Relaxed structures: NaLiTe2

In NaLiTe2, every Na atom was replaced by K, Rb or Cs. Each began in the structure of NaLiTe2, and the atoms and the lattice relaxed within its symmetry.

NaLiTe2 (P63/mmc), unstable to distortion according to a learned potential, relaxed in PBE (GPAW):
{"group": "P6_3/mmc", "cell": {"a": 4.793, "c": 11.952}, "sites": [["Li", "2c", "1/3", "2/3", 0.25], ["Na", "2a", 0, 0, 0], ["Te", "4f", "1/3", "2/3", 0.6323]]}
